Al2SeS (R3m)

Al2SeS was derived from In2SeS (R3m; itself made from InSe by substitution) by replacing In by Al.

Method
Structure relaxed by PBE+D3(BJ) in the program GPAW. Also run on that structure: the hybrid PBE0@PBE (GPAW). Relaxed separately: the machine-learned potential MACE-MPA-0+D3(BJ) and r2SCAN+rVV10 (VASP).

Computing times, on virtual CPUs of a shared server
Method | k-points | One run
PBE+D3(BJ) (GPAW) | 8×8×8 | 3.4 min on 2 CPUs
r2SCAN+rVV10 (VASP) | 8×8×8 | not given
PBE0@PBE (GPAW) | 4×4×4 | 3.5 min on 1 CPU
MACE-MPA-0+D3(BJ) | n/a | under 1 s on 1 CPU
One run is the wall time to compute the 4-atom cell from scratch, at fixed geometry with those k-points, plus any analysis of its bands, orbitals and charges, which differs between methods.

The formation energy's elemental references include the S8 molecule.

Structure
The crystal is trigonal (R3m). Its primitive cell in fractional coordinates:
a, b, c = 3.641, 3.641, 8.271 Å; α, β, γ = 102.72°, 90°, 120°
S 0.6244 0.2488 0.8732
Se 0.825 0.65 0.475
Al 0.1076 0.2153 0.3229
Al 0.0006 0.0012 0.0019

Properties
Band gap (eV): PBE+D3(BJ) gives 1.28, PBE0@PBE gives 2.63, r2SCAN+rVV10 gives 1.62
Formation energy (eV/atom): PBE+D3(BJ) gives −0.778, MACE-MPA-0+D3(BJ) gives −0.767
Volume per atom (Å³): PBE+D3(BJ) gives 22.96, MACE-MPA-0+D3(BJ) gives 23.82, r2SCAN+rVV10 gives 23.34
Bulk modulus (GPa): MACE-MPA-0+D3(BJ) gives 37
Harmonic-mean electron mass (m_e): PBE+D3(BJ) gives 0.464, r2SCAN+rVV10 gives 0.496
Harmonic-mean hole mass (m_e): PBE+D3(BJ) gives 0.51, r2SCAN+rVV10 gives 0.58
Shear modulus (GPa): MACE-MPA-0+D3(BJ) gives 22

In PBE+D3(BJ) the gap is indirect; the valence edge is mainly S p and Se p.

Stability
At 0 K, PBE+D3(BJ) finds no imaginary vibration at the zone centre.